Relaxed structures from a DFT study of interstitial As in YOF (R-3m)

They can include metastable forms and reference structures, such as a clean host or a free molecule. Learned potentials proposed many of the starting structures, and made any amorphous part.

A periodic cell (AsF22O22Y22, charge -3), relaxed in r2SCAN:
67
Lattice="7.5924 -6.5752 0 -7.5924 -2.1917 6.2998 -1.8981 -7.6711 -6.2998" pbc="T T T"
F 0.063 -8.857 -5.57
Y 3.811 -13.208 -4.603
Y 1.902 -9.983 -4.584
Y -1.766 -9.8 -4.552
O 1.91 -7.753 -4.103
O 3.815 -11.051 -4.003
O 0.055 -11.027 -3.982
O -1.877 -7.657 -4.032
O 1.968 -9.872 -2.38
O 0.069 -13.192 -2.299
O -1.774 -9.841 -2.276
O -5.804 -9.69 -2.275
O 0.047 -6.677 -2.344
O -3.712 -6.592 -2.262
O 5.691 -9.995 -2.179
Y -3.963 -11.034 -1.814
Y 1.972 -7.667 -1.787
Y 0.014 -10.972 -1.721
Y 3.79 -10.976 -1.718
Y -1.858 -7.725 -1.702
Y 5.74 -7.708 -1.679
Y -5.614 -7.623 -1.683
Y -0.013 -4.496 -1.672
F 3.753 -8.662 -0.772
F -1.808 -12.117 -0.717
F -7.766 -9.047 -0.674
F -4.011 -9.022 -0.698
F 0.307 -8.814 -0.708
F 1.915 -5.537 -0.709
F 0.036 -2.146 -0.685
F -5.731 -12.09 -0.622
F 1.945 -11.804 -0.649
F -1.549 -5.777 -0.492
F -1.799 -8.693 0.325
F -6.457 -7.353 0.365
F -3.211 -4.007 0.418
F -3.737 -11.244 0.604
F 3.819 -4.424 0.65
F -1.875 -14.286 0.662
F -0.095 -11.022 0.651
F 5.705 -7.684 0.661
F 2 -7.639 0.722
F 0.111 -4.274 0.696
As -3.766 -6.796 1.389
Y -3.653 -9.268 1.719
Y -7.566 -8.807 1.692
Y -0.056 -8.736 1.704
Y 1.988 -5.539 1.717
Y -1.878 -12.214 1.761
Y -5.921 -5.4 1.774
Y -1.762 -5.175 1.821
Y -3.781 -2.308 1.814
O 1.756 -9.803 2.154
O 0.044 -6.558 2.212
O 3.876 -6.559 2.299
O -1.781 -10.127 2.424
O -7.685 -6.656 2.403
O -1.693 -3.031 2.357
O -3.724 -4.362 3.128
O -3.72 -8.794 3.934
O -0.021 -8.787 3.934
O -5.839 -5.582 4.023
O -1.705 -5.556 4.064
Y -3.76 -6.453 4.264
Y -5.603 -3.376 4.422
Y 0.091 -6.65 4.555
F -1.857 -7.713 5.616

A periodic cell (AsF22O22Y22, charge -1), relaxed in r2SCAN:
67
Lattice="7.5924 -6.5752 0 -7.5924 -2.1917 6.2998 -1.8981 -7.6711 -6.2998" pbc="T T T"
F 0.045 -8.836 -5.617
Y 3.818 -13.213 -4.575
Y 1.902 -9.969 -4.579
Y -1.805 -9.796 -4.535
O 1.912 -7.757 -4.081
O 3.804 -11.074 -4
O 0.036 -10.988 -3.966
O -1.862 -7.663 -4.015
O 1.987 -9.881 -2.359
O 0.07 -6.646 -2.355
O 0.057 -13.181 -2.299
O 5.675 -9.975 -2.196
O -1.835 -9.84 -2.223
O -3.754 -6.658 -2.246
Y 1.953 -7.68 -1.768
Y 0.039 -10.967 -1.719
Y 3.803 -11.031 -1.704
Y -3.773 -10.949 -1.709
Y -5.686 -7.729 -1.728
Y -1.807 -7.684 -1.722
Y 5.72 -7.72 -1.675
Y 0.001 -4.46 -1.691
F -7.676 -8.957 -0.769
F -5.692 -12.079 -0.746
F -1.801 -12.092 -0.673
F 0.23 -8.806 -0.735
F 3.761 -8.57 -0.72
F 1.936 -5.534 -0.705
F -0.002 -2.146 -0.671
F 1.912 -11.833 -0.641
F -1.565 -5.705 -0.568
F -4.106 -8.918 -0.521
F -1.854 -8.472 0.399
F -6.305 -7.447 0.422
F -3.185 -3.968 0.396
F 3.801 -4.398 0.634
F -1.87 -14.313 0.651
F -3.744 -11.203 0.66
F -0.087 -10.962 0.687
F 1.929 -7.657 0.725
F 5.736 -7.673 0.69
F 0.155 -4.263 0.689
As -3.678 -6.651 1.334
Y -7.56 -8.806 1.696
Y -0.023 -8.764 1.719
Y 3.818 -8.812 1.729
Y 1.982 -5.521 1.719
Y -5.956 -5.41 1.749
Y -1.901 -12.21 1.783
Y -3.671 -9.223 1.785
Y -1.621 -5.172 1.783
O 1.84 -9.825 2.231
O 0.06 -6.57 2.24
O 3.844 -6.596 2.279
O -1.814 -10.097 2.418
O -7.684 -6.645 2.384
O -1.76 -3.089 2.4
O -3.809 -5.207 2.547
O -3.746 -8.748 3.93
O -0.032 -8.781 3.96
O -3.817 -2.231 3.966
O -5.81 -5.538 4.051
O -1.739 -5.455 4.061
Y -3.754 -6.513 4.424
Y -5.701 -3.337 4.503
Y 0.052 -6.613 4.56
F -1.901 -7.684 5.599

A periodic cell (AsF22O22Y22, charge +1), relaxed in r2SCAN:
67
Lattice="7.5924 -6.5752 0 -7.5924 -2.1917 6.2998 -1.8981 -7.6711 -6.2998" pbc="T T T"
F -0.071 -8.753 -5.649
Y 1.686 -9.892 -4.661
Y -1.969 -9.844 -4.589
Y 3.796 -13.136 -4.514
O -0.108 -10.977 -4.09
O 1.872 -7.735 -4.025
O -1.905 -7.637 -4.001
O 3.748 -10.868 -3.906
As 4.028 -9.165 -3.139
O 5.668 -9.755 -2.411
O 0.013 -13.149 -2.324
O 1.687 -9.959 -2.292
O -1.943 -9.841 -2.326
O -3.822 -6.578 -2.278
O 0.031 -6.571 -2.283
O -5.712 -9.868 -2.245
Y -0.092 -10.972 -1.787
Y -3.823 -10.945 -1.774
Y -5.715 -7.695 -1.709
Y -1.893 -7.662 -1.732
Y 1.895 -7.741 -1.722
Y 0.015 -4.407 -1.737
Y 3.629 -11.099 -1.477
F -1.931 -5.396 -0.759
F -5.761 -12.098 -0.683
F -1.872 -12.061 -0.747
F -3.784 -8.723 -0.695
F -0.035 -8.736 -0.671
F 1.922 -5.464 -0.699
F -0.046 -2.208 -0.73
F 1.843 -12.141 -0.62
F -7.592 -8.704 -0.633
F 3.802 -8.873 -0.443
F -3.783 -10.964 0.463
F 0.075 -10.938 0.614
F -1.904 -7.574 0.637
F -0.038 -4.41 0.633
F -1.937 -14.177 0.72
F -5.658 -7.714 0.741
F 1.915 -7.628 0.663
F 5.728 -7.577 0.677
F 3.836 -4.378 0.738
F -3.819 -4.509 0.773
Y -1.689 -11.978 1.504
Y -7.584 -8.766 1.744
Y -3.732 -8.811 1.703
Y 0.091 -8.698 1.701
Y 1.9 -5.491 1.71
Y 3.784 -8.747 1.774
Y -5.659 -5.528 1.787
Y -1.887 -5.494 1.75
O -1.928 -3.273 2.241
O 1.916 -9.878 2.297
O -1.699 -9.702 2.255
O -7.579 -6.573 2.286
O -3.778 -6.636 2.335
O 3.811 -6.578 2.311
O 0.016 -6.545 2.296
O -3.742 -8.812 4.046
O 0.09 -8.696 4.047
O -5.7 -5.498 4.02
O -1.9 -5.46 3.999
Y -1.746 -9.685 4.629
Y -3.787 -6.598 4.561
Y 0.026 -6.533 4.553
Y -5.679 -3.299 4.556
F -1.87 -7.607 5.619

A periodic cell (AsF22O22Y22, charge +3), relaxed in r2SCAN:
67
Lattice="7.5924 -6.5752 0 -7.5924 -2.1917 6.2998 -1.8981 -7.6711 -6.2998" pbc="T T T"
F 0.05 -8.769 -5.59
F 1.877 -12.039 -5.445
Y 3.831 -13.176 -4.557
Y -1.844 -9.837 -4.591
Y 1.89 -9.866 -4.494
O -1.866 -7.667 -4.057
O -0.007 -10.977 -3.993
O 3.807 -10.964 -4.027
O 1.994 -7.667 -3.964
O 0.024 -13.188 -2.267
O -1.909 -9.872 -2.323
O 1.888 -9.867 -2.283
O 5.716 -9.872 -2.316
O -3.778 -6.586 -2.296
O 0.03 -6.579 -2.35
Y -3.793 -10.956 -1.819
Y 3.781 -10.966 -1.794
Y -5.658 -7.676 -1.782
Y -1.871 -7.689 -1.807
Y -0.009 -4.389 -1.847
Y -0.018 -10.969 -1.738
Y 5.796 -7.754 -1.692
Y 1.838 -7.704 -1.712
F -2.001 -12.128 -0.827
F -3.818 -8.845 -0.806
F 3.796 -8.582 -0.831
F -1.859 -5.471 -0.834
F 0.058 -2.153 -0.751
F 1.905 -12.055 -0.689
F -5.709 -11.978 -0.651
F -7.546 -8.801 -0.702
F 0.045 -8.772 -0.743
F 1.858 -5.556 -0.636
F -1.85 -7.74 0.513
F 0.079 -4.297 0.545
F -3.798 -11.043 0.589
F -0.064 -10.958 0.646
F -3.748 -4.313 0.585
F -1.83 -14.233 0.676
F 5.712 -7.789 0.687
F -5.638 -7.696 0.66
F 1.865 -7.691 0.715
Y -1.755 -5.28 1.349
Y -3.863 -8.972 1.417
Y -5.715 -5.452 1.649
Y -1.903 -12.081 1.701
Y -7.563 -8.773 1.703
Y -0.025 -8.77 1.686
Y 3.785 -8.752 1.692
Y 1.893 -5.503 1.802
O -3.588 -6.616 2.078
O 1.878 -9.891 2.231
O -7.551 -6.559 2.228
O -1.995 -9.903 2.278
O 3.81 -6.589 2.265
O -0.06 -6.444 2.271
O -1.855 -3.362 2.278
As -2.356 -7.36 3.145
O -3.78 -2.217 3.929
O 0.043 -8.759 3.956
O -3.652 -8.348 3.96
O -2.152 -5.79 4.038
O -5.68 -5.481 3.953
Y -5.682 -3.248 4.506
Y 0.127 -6.621 4.649
Y -4.122 -6.394 5.035
F -1.829 -7.749 5.726

A periodic cell (AsF22O22Y22, charge +5), relaxed in r2SCAN:
67
Lattice="7.5924 -6.5752 0 -7.5924 -2.1917 6.2998 -1.8981 -7.6711 -6.2998" pbc="T T T"
F 1.991 -12.047 -5.573
F 0.014 -8.676 -5.625
Y 1.766 -9.908 -4.932
Y 3.769 -13.169 -4.529
Y -1.878 -9.872 -4.539
O 3.783 -10.384 -4.1
O 0.091 -10.893 -3.965
O -1.878 -7.63 -3.995
As 3.798 -8.766 -3.154
O 0.108 -6.595 -2.35
O -0.009 -13.124 -2.314
O -1.875 -9.848 -2.31
O 5.233 -9.611 -2.272
O -3.795 -6.431 -2.345
O -5.72 -9.853 -2.223
O 2.374 -9.611 -2.239
O 3.814 -7.147 -2.207
Y -3.789 -10.954 -1.844
Y -0.03 -10.968 -1.757
Y -5.749 -7.652 -1.764
Y -1.868 -7.659 -1.8
Y 0.095 -4.427 -1.698
Y 1.785 -7.608 -1.403
Y 5.828 -7.625 -1.373
Y 3.804 -11.094 -1.34
F -3.788 -8.572 -0.865
F -1.828 -12.082 -0.81
F 1.821 -11.981 -0.655
F 0.053 -8.84 -0.728
F -7.692 -8.735 -0.705
F 2.02 -5.47 -0.705
F -1.804 -5.438 -0.706
F -0.014 -2.284 -0.679
F 3.833 -8.839 -0.325
F -3.85 -10.88 0.32
F -2.013 -14.257 0.701
F -0.048 -10.888 0.728
F -5.786 -7.711 0.702
F -1.818 -7.743 0.653
F 0.103 -4.418 0.701
F 1.827 -7.641 0.81
F 5.788 -7.587 0.831
F -3.8 -4.573 0.862
Y -3.802 -8.631 1.337
Y -1.777 -12.122 1.403
Y -7.679 -8.727 1.697
Y 0.032 -8.757 1.753
Y 3.793 -8.771 1.841
Y -5.721 -5.49 1.796
Y -1.84 -5.498 1.76
Y 1.913 -5.468 1.78
O -2.374 -10.118 2.229
O -1.868 -3.297 2.22
O -5.234 -10.113 2.271
O 1.878 -9.877 2.307
O -3.795 -6.717 2.34
O -7.696 -6.559 2.349
O 0.011 -6.601 2.312
O 3.808 -6.569 2.314
O -0.089 -8.834 3.961
O -5.711 -5.52 3.991
O -1.907 -5.486 3.983
Y -3.766 -6.557 4.525
Y -0.012 -6.587 4.517
Y -5.711 -3.278 4.534
F -3.891 -4.47 5.463
F -1.988 -7.678 5.571

A periodic cell (AsF22O22Y22, charge -2, atomic moments summing to 0.8 μB), relaxed in r2SCAN:
67
Lattice="7.5924 -6.5752 0 -7.5924 -2.1917 6.2998 -1.8981 -7.6711 -6.2998" pbc="T T T"
F 0.055 -8.841 -5.626
Y 3.796 -13.228 -4.591
Y 1.9 -9.978 -4.597
Y -1.786 -9.802 -4.551
O 1.905 -7.754 -4.099
O 3.808 -11.074 -4.01
O 0.039 -11.001 -3.975
O -1.874 -7.666 -4.032
O 1.971 -9.881 -2.389
O 0.051 -6.662 -2.368
O 0.078 -13.182 -2.288
O -5.732 -9.873 -2.309
O 5.678 -9.994 -2.209
O -1.81 -9.849 -2.23
O -3.751 -6.636 -2.248
Y 1.952 -7.671 -1.776
Y -3.804 -10.987 -1.739
Y 0.041 -10.969 -1.716
Y 3.784 -11.005 -1.722
Y -5.663 -7.73 -1.723
Y -1.834 -7.707 -1.718
Y 5.705 -7.717 -1.671
Y -0.018 -4.485 -1.681
F -7.679 -8.971 -0.755
F 3.725 -8.652 -0.757
F -5.693 -12.096 -0.715
F -1.808 -12.097 -0.686
F 0.251 -8.811 -0.736
F 1.915 -5.538 -0.714
F -0.01 -2.139 -0.663
F 1.942 -11.77 -0.597
F -4.053 -8.978 -0.613
F -1.517 -5.799 -0.501
F -3.038 -3.964 0.333
F -1.833 -8.528 0.38
F -6.3 -7.43 0.409
F -1.862 -14.306 0.65
F -3.742 -11.21 0.65
F -0.101 -10.974 0.676
F 1.949 -7.652 0.708
F 5.694 -7.69 0.675
F 3.798 -4.424 0.664
F 0.142 -4.267 0.687
As -3.729 -6.706 1.417
Y -7.559 -8.794 1.689
Y -0.058 -8.735 1.723
Y 1.988 -5.542 1.717
Y -1.888 -12.207 1.775
Y -3.674 -9.215 1.753
Y -5.932 -5.363 1.79
Y -1.671 -5.163 1.803
Y -3.778 -2.353 1.767
O 1.76 -9.773 2.225
O 0.061 -6.562 2.245
O 3.848 -6.625 2.292
O -1.816 -10.101 2.421
O -7.677 -6.648 2.382
O -1.711 -3.057 2.404
O -3.802 -4.735 2.735
O -3.745 -8.775 3.946
O -0.048 -8.779 3.975
O -5.852 -5.546 4.066
O -1.715 -5.489 4.07
Y -3.76 -6.461 4.311
Y -5.681 -3.354 4.482
Y 0.066 -6.623 4.563
F -1.896 -7.688 5.614

A periodic cell (AsF22O22Y22, atomic moments summing to 0.7 μB), relaxed in r2SCAN:
67
Lattice="7.5924 -6.5752 0 -7.5924 -2.1917 6.2998 -1.8981 -7.6711 -6.2998" pbc="T T T"
F 0.024 -8.829 -5.607
Y 3.826 -13.2 -4.553
Y 1.892 -9.961 -4.561
Y -1.818 -9.803 -4.526
O 1.906 -7.75 -4.087
O 3.8 -11.064 -3.983
O -1.865 -7.657 -4.005
O 0.035 -10.982 -3.95
O 0.083 -6.625 -2.369
O 0.04 -13.18 -2.288
O 1.979 -9.86 -2.341
O 5.675 -9.964 -2.179
O -1.835 -9.828 -2.23
O -3.755 -6.653 -2.226
Y 1.951 -7.655 -1.785
Y -3.757 -10.957 -1.715
Y 0.04 -10.959 -1.706
Y 3.792 -11.007 -1.703
Y -5.704 -7.737 -1.744
Y -1.781 -7.669 -1.731
Y 5.734 -7.699 -1.688
Y 0.023 -4.424 -1.679
F -7.663 -8.927 -0.757
F 3.783 -8.523 -0.755
F -1.821 -12.074 -0.692
F -5.692 -12.043 -0.719
F 0.22 -8.779 -0.734
F 1.932 -5.536 -0.674
F -0.002 -2.147 -0.688
F 1.921 -11.82 -0.601
F -4.053 -8.957 -0.586
F -1.474 -5.668 -0.563
F -1.823 -8.399 0.468
F -6.282 -7.43 0.451
F -3.329 -3.989 0.466
F 3.794 -4.383 0.648
F -1.867 -14.291 0.659
F -3.742 -11.219 0.663
F -0.077 -10.965 0.708
F 5.735 -7.682 0.709
F 0.146 -4.249 0.723
F 1.933 -7.672 0.76
As -3.688 -6.748 0.892
Y -3.686 -9.259 1.742
Y -7.575 -8.8 1.695
Y 0.022 -8.782 1.73
Y 3.82 -8.751 1.725
Y 1.946 -5.506 1.742
Y -1.901 -12.203 1.798
Y -5.955 -5.424 1.786
Y -1.67 -5.198 1.762
O 0.013 -6.572 2.242
O 1.892 -9.879 2.252
O 3.836 -6.56 2.286
O -1.81 -10.085 2.418
O -7.668 -6.62 2.402
O -3.777 -5.711 2.415
O -1.783 -3.139 2.388
O -3.748 -8.638 3.854
O -0.008 -8.769 3.962
O -3.817 -2.221 3.951
O -5.746 -5.515 4.059
O -1.802 -5.467 4.059
Y -5.694 -3.312 4.538
Y 0.034 -6.597 4.565
Y -3.76 -6.517 4.569
F -1.902 -7.697 5.629

A periodic cell (AsF22O22Y22, charge +2, atomic moments summing to 0.8 μB), relaxed in r2SCAN:
67
Lattice="7.5924 -6.5752 0 -7.5924 -2.1917 6.2998 -1.8981 -7.6711 -6.2998" pbc="T T T"
F -0.081 -8.751 -5.66
Y 1.689 -9.867 -4.705
Y -1.968 -9.851 -4.582
Y 3.792 -13.154 -4.531
O -0.074 -10.951 -4.074
O 1.864 -7.715 -4.031
O -1.912 -7.643 -4.003
O 3.797 -10.827 -3.943
As 4.021 -9.189 -3.141
O 5.583 -9.786 -2.371
O 0.021 -13.134 -2.327
O -5.718 -9.869 -2.265
O 1.836 -9.944 -2.301
O -1.921 -9.847 -2.319
O -3.823 -6.578 -2.28
O 0.019 -6.561 -2.282
Y -3.819 -10.936 -1.765
Y -0.037 -10.949 -1.805
Y -5.728 -7.71 -1.724
Y -1.891 -7.682 -1.734
Y 1.876 -7.676 -1.708
Y 0.024 -4.402 -1.713
Y 5.819 -7.487 -1.643
Y 3.661 -11.175 -1.423
F -1.838 -12.047 -0.767
F -5.745 -12.067 -0.694
F -0.01 -8.753 -0.704
F -7.602 -8.716 -0.653
F -3.796 -8.73 -0.689
F 1.914 -5.463 -0.694
F -1.917 -5.422 -0.718
F -0.072 -2.211 -0.74
F 1.846 -12.139 -0.615
F 3.772 -8.864 -0.517
F -3.757 -10.976 0.527
F 0.084 -10.931 0.61
F -1.925 -14.185 0.706
F -5.677 -7.694 0.741
F -1.896 -7.624 0.664
F 1.891 -7.639 0.671
F 5.707 -7.594 0.68
F -0.02 -4.396 0.652
F 3.843 -4.359 0.734
F -3.815 -4.489 0.786
Y -1.644 -12.026 1.449
Y -7.597 -8.767 1.739
Y -3.773 -8.759 1.699
Y 0.049 -8.721 1.707
Y 1.904 -5.489 1.716
Y 3.777 -8.75 1.758
Y -5.66 -5.509 1.807
Y -1.873 -5.486 1.768
O 1.896 -9.87 2.293
O -1.781 -9.82 2.264
O -7.587 -6.559 2.304
O -3.776 -6.617 2.332
O 0.017 -6.556 2.291
O 3.811 -6.578 2.298
O -1.927 -3.273 2.255
O -3.757 -8.788 4.046
O 0.046 -8.707 4.021
O -5.699 -5.495 4.034
O -1.891 -5.457 4.012
Y 0.03 -6.535 4.539
Y -5.695 -3.286 4.546
Y -3.78 -6.577 4.572
F -1.869 -7.609 5.634

A periodic cell (AsF22O22Y22, charge +4, atomic moments summing to 0.8 μB), relaxed in r2SCAN:
67
Lattice="7.5924 -6.5752 0 -7.5924 -2.1917 6.2998 -1.8981 -7.6711 -6.2998" pbc="T T T"
F 0.067 -8.773 -5.588
F 1.841 -12.057 -5.464
Y -1.842 -9.827 -4.595
Y 3.82 -13.191 -4.545
Y 1.889 -9.857 -4.519
O 3.792 -10.969 -4.053
O -1.862 -7.682 -4.057
O -0.016 -11 -4.005
O 2.022 -7.653 -3.926
O -0.061 -13.243 -2.325
O -1.919 -9.892 -2.332
O 1.865 -9.889 -2.302
O 5.695 -9.85 -2.308
O -3.804 -6.602 -2.302
O 0.015 -6.588 -2.327
Y 0.006 -4.38 -1.869
Y -0.036 -10.995 -1.762
Y 3.75 -10.971 -1.845
Y -3.796 -10.944 -1.8
Y -5.673 -7.686 -1.775
Y -1.897 -7.709 -1.814
Y 1.789 -7.745 -1.702
Y 5.786 -7.727 -1.679
Y -1.746 -14.308 -1.464
F -1.89 -5.462 -0.937
F -1.976 -12.115 -0.762
F -3.851 -8.85 -0.793
F 3.752 -8.492 -0.813
F 0.068 -2.174 -0.754
F 1.855 -12.095 -0.727
F -5.689 -12.003 -0.676
F 0.037 -8.826 -0.744
F 1.929 -5.61 -0.69
F -7.505 -8.798 -0.642
F -1.875 -7.804 0.48
F 0.117 -4.381 0.543
F -3.827 -4.259 0.515
F -3.794 -11.008 0.619
F -0.036 -10.998 0.647
F 5.704 -7.806 0.696
F -5.577 -7.654 0.725
F -1.812 -14.238 0.762
F 1.749 -7.636 0.793
Y -1.86 -5.127 1.179
Y -3.812 -8.932 1.47
Y -0.014 -8.885 1.636
Y -5.724 -5.46 1.638
Y -1.912 -12.075 1.721
Y -7.536 -8.788 1.746
Y 3.761 -8.718 1.7
Y 1.886 -5.496 1.784
O -3.412 -6.511 2.074
O 1.875 -9.902 2.239
O -7.547 -6.557 2.238
O -1.932 -9.879 2.278
O 3.775 -6.571 2.264
O -0.443 -6.53 2.296
O -1.888 -3.331 2.271
As -2.123 -7.194 3.081
O -3.446 -8.297 3.858
O -5.643 -5.503 3.931
O -3.798 -2.215 3.929
O 0.031 -8.703 3.957
O -2.036 -5.809 4.165
Y -5.675 -3.264 4.509
Y -4.066 -6.437 4.994
F -1.785 -7.782 5.784

A periodic cell (AsF22O22Y22, charge +5), relaxed in r2SCAN:
67
Lattice="7.5924 -6.5752 0 -7.5924 -2.1917 6.2998 -1.8981 -7.6711 -6.2998" pbc="T T T"
F 0.026 -8.651 -5.586
F 1.959 -12.029 -5.549
Y 1.689 -9.928 -4.786
Y 3.714 -13.229 -4.59
Y -1.956 -9.892 -4.566
O 3.817 -10.274 -4.144
O -1.958 -7.66 -4.065
O -0.034 -10.932 -4.009
As 3.811 -8.757 -3.125
O -0.017 -13.12 -2.353
O 2.136 -9.744 -2.391
O 0.062 -6.628 -2.397
O -3.867 -6.427 -2.43
O -1.919 -9.839 -2.338
O -5.727 -9.854 -2.232
O 5.098 -9.606 -2.125
O 3.758 -7.276 -2.047
Y -3.814 -10.955 -1.836
Y -0.041 -10.952 -1.79
Y -5.783 -7.651 -1.791
Y -1.927 -7.655 -1.842
Y 0.074 -4.468 -1.681
Y 5.891 -7.596 -1.476
Y 1.706 -7.701 -1.4
Y 3.679 -11.13 -1.346
F -3.839 -8.471 -0.862
F -1.787 -12.114 -0.844
F -1.871 -5.458 -0.776
F -5.696 -12.065 -0.716
F -0.06 -8.842 -0.716
F -7.695 -8.698 -0.685
F 1.98 -5.516 -0.729
F -0.028 -2.279 -0.688
F 1.752 -12.073 -0.618
F 3.268 -9.13 -0.275
F -3.44 -10.67 0.296
F -2.058 -14.216 0.716
F -0.031 -10.864 0.714
F -1.829 -7.704 0.653
F 5.626 -7.686 0.724
F 0.026 -4.455 0.668
F -5.801 -7.744 0.777
F 1.718 -7.602 0.813
F -3.814 -4.716 0.854
Y -3.772 -8.612 1.33
Y -1.776 -12.052 1.351
Y -7.754 -8.686 1.674
Y 0.021 -8.762 1.766
Y 3.754 -8.792 1.819
Y -5.729 -5.512 1.84
Y -1.88 -5.521 1.778
Y 1.854 -5.488 1.756
O -5.128 -10.116 2.244
O -1.923 -3.317 2.22
O 1.865 -9.904 2.334
O -0.036 -6.6 2.334
O 3.753 -6.604 2.274
O -2.278 -10.054 2.411
O -3.806 -6.757 2.431
O -7.734 -6.517 2.38
O -0.016 -8.795 3.978
O -1.926 -5.473 4.012
O -5.707 -5.506 4.059
Y -0.012 -6.564 4.517
Y -3.787 -6.519 4.595
Y -5.685 -3.276 4.567
F -1.997 -7.694 5.561

A periodic cell (AsF22O22Y22, charge +5), relaxed in r2SCAN:
67
Lattice="7.5924 -6.5752 0 -7.5924 -2.1917 6.2998 -1.8981 -7.6711 -6.2998" pbc="T T T"
F 2.069 -11.86 -5.559
F -0.17 -8.692 -5.61
Y 3.666 -13.184 -4.703
Y 1.72 -9.743 -4.675
O -0.038 -10.94 -4.122
O 1.772 -7.574 -3.987
O -1.771 -6.91 -3.952
O 4.503 -11.181 -3.901
As -1.598 -5.299 -3.121
O 2.005 -9.897 -2.467
O -1.959 -9.713 -2.476
O -0.003 -13.102 -2.364
O -3.817 -6.596 -2.365
O -0.445 -6.2 -2.038
O -1.769 -3.923 -1.963
Y -3.874 -10.929 -1.856
Y 0.007 -10.914 -1.89
Y -5.703 -7.645 -1.852
Y 2.01 -7.742 -1.739
Y 5.731 -7.599 -1.75
Y 3.657 -11.046 -1.524
Y -2.043 -7.779 -1.495
Y 0.369 -4.221 -1.411
F -1.915 -11.788 -0.924
F -7.512 -8.794 -0.899
F 0.038 -8.717 -0.873
F 3.925 -8.809 -0.783
F -5.781 -11.952 -0.727
F 1.831 -12.047 -0.736
F 2.015 -5.506 -0.671
F -0.019 -2.152 -0.748
F -3.89 -8.846 -0.645
F -2.43 -5.841 -0.361
F -1.684 -14.044 0.326
F 0.055 -10.958 0.591
F 1.924 -7.73 0.588
F -5.701 -7.561 0.63
F -3.89 -11.079 0.738
F -1.891 -7.966 0.745
F -0.025 -4.4 0.717
F -3.921 -4.311 0.729
F 5.847 -7.591 0.756
Y -1.867 -11.859 1.245
Y -7.431 -8.756 1.262
Y 0.03 -8.777 1.698
Y 3.777 -8.759 1.675
Y -1.919 -5.512 1.745
Y 1.882 -5.513 1.719
Y -5.614 -5.439 1.695
Y -0.073 -2.3 1.681
Y -3.795 -8.776 1.774
O 1.884 -9.86 2.244
O 0.002 -6.595 2.177
O 3.768 -6.555 2.188
O -1.931 -3.322 2.211
O -7.845 -6.685 2.309
O -3.791 -6.613 2.273
O -1.898 -10.029 2.361
O -0.016 -8.746 3.94
O -5.612 -5.455 3.923
O -3.796 -2.149 3.887
O -3.77 -8.784 4.003
O -1.899 -5.461 4.005
Y 0.001 -6.562 4.419
Y -5.672 -3.235 4.429
Y -3.712 -6.558 4.529
F -1.878 -7.676 5.583

A periodic cell (AsF22O22Y22, charge +4, atomic moments summing to 0.9 μB), relaxed in r2SCAN:
67
Lattice="7.5924 -6.5752 0 -7.5924 -2.1917 6.2998 -1.8981 -7.6711 -6.2998" pbc="T T T"
F 0.005 -8.781 -5.576
Y 3.765 -13.174 -4.504
Y -1.861 -9.88 -4.514
Y 1.846 -9.907 -4.485
O -0.022 -10.994 -3.958
O 3.774 -10.981 -3.979
O -1.93 -7.68 -4.017
O 1.881 -7.669 -3.969
O 5.695 -9.782 -2.369
O -0.051 -13.186 -2.278
O -1.928 -9.885 -2.279
O 1.876 -9.859 -2.279
O -0.016 -6.603 -2.292
O -3.848 -6.581 -2.24
Y -3.807 -11.015 -1.812
Y -5.758 -7.674 -1.793
Y -1.925 -7.681 -1.778
Y -0.004 -4.426 -1.776
Y -0.043 -10.984 -1.723
Y 3.741 -10.981 -1.734
Y 1.826 -7.714 -1.709
Y 5.758 -7.891 -1.374
F -3.858 -8.832 -0.865
F -1.921 -5.319 -0.764
F -1.984 -12.117 -0.74
F 1.807 -12.004 -0.65
F -7.68 -8.836 -0.725
F 0.049 -8.826 -0.724
F 1.906 -5.521 -0.721
F -5.715 -12.004 -0.624
F 3.771 -8.805 -0.645
F 0.064 -2.256 -0.647
F -1.748 -7.54 0.471
F -5.788 -7.638 0.617
F -1.868 -14.217 0.732
F -3.774 -11.042 0.662
F 1.89 -7.663 0.668
F 0.048 -4.43 0.66
F -0.169 -10.93 0.791
F 5.688 -7.761 0.813
F -3.844 -4.531 0.803
F 3.723 -4.375 0.807
Y -4.144 -8.957 1.262
Y -1.818 -5.406 1.537
Y 0.088 -8.728 1.575
Y -1.947 -12.161 1.712
Y -7.677 -8.794 1.738
Y -5.823 -5.434 1.694
Y 3.77 -8.805 1.775
Y 1.867 -5.506 1.781
O -2.127 -9.419 2.206
O -3.564 -6.98 2.231
O 1.826 -9.854 2.293
O -7.61 -6.59 2.297
O -0.05 -6.608 2.317
O 3.758 -6.614 2.29
O -1.884 -3.354 2.284
As -2.315 -7.896 3.127
O -5.646 -5.491 3.946
O -0.212 -8.824 3.98
O -2.056 -5.663 3.962
O -3.836 -2.252 4
O -3.54 -8.633 4.175
Y 0 -6.588 4.641
Y -5.72 -3.28 4.566
Y -3.958 -6.414 4.918
F -1.859 -7.641 5.809
